PtIr4Al5 (P4/m)

This crystal was built from PtNi4Al5 (P4/m; itself made from NiAl by substitution) by replacing Ni by Ir.

Method
We optimised the atoms and lattice with plane-wave PBEsol in Quantum ESPRESSO, keeping the symmetry. For comparison we relaxed it with the machine-learned potential PET-OMat-S and r2SCAN (VASP).

Computing times, on virtual CPUs of a shared AMD EPYC server
Method | k-points | One run
PBEsol (Quantum ESPRESSO) | 5×5×11 | 82 s on 8 CPUs
r2SCAN (VASP) | 5×5×11 | not given
RPA@r2SCAN (VASP) | n/a | not given
PET-OMat-S | n/a | under 1 s on 1 CPU
One run is the wall time to compute the 10-atom cell from scratch, at fixed geometry with those k-points, plus any analysis of its bands, orbitals and charges, which differs between methods. The RPA's time for a cell covers about twenty starts of its program, on the primitive cell and several k-meshes, which count as one run.

A machine-learned potential finds that this structure, once disturbed, distorts and gains at least 14 meV per atom. The density of states is a broadened average over interpolated bands, and can be 20% or more from the value at the Fermi level itself.

Structure
data_PtIr4Al5
_symmetry_space_group_name_H-M 'P4/m'
_symmetry_Int_Tables_number 83
_cell_length_a 6.749
_cell_length_b 6.749
_cell_length_c 2.978
_cell_angle_alpha 90
_cell_angle_beta 90
_cell_angle_gamma 90
loop_
_atom_site_label
_atom_site_fract_x
_atom_site_fract_y
_atom_site_fract_z
Al1 0.3024 0.1015 0.5
Al2 0.5 0.5 0.5
Ir1 0.1998 0.4021 0
Pt1 0 0 0

Properties
Method | Formation energy (eV/atom) | Volume per atom (Å³) | Density of states at E_F (states/eV per atom)
PBEsol | −0.898 | 13.56 | 0.43
PET-OMat-S | −0.918 | 13.93 | n/a
r2SCAN | −1.022 | 13.63 | 0.39

It has no band gap in PBEsol.

Stability
At 0 K, PET-OMat-S finds it unstable against strain. The RPA's numerical error is about 5 meV per atom in a crystal with a clear gap and 15 in one without, or at times three times that, so it doesn't resolve smaller differences. In RPA@r2SCAN (VASP), at the PBEsol geometry and so with some strain energy, this crystal's formation energy from the elements is −0.960 eV/atom.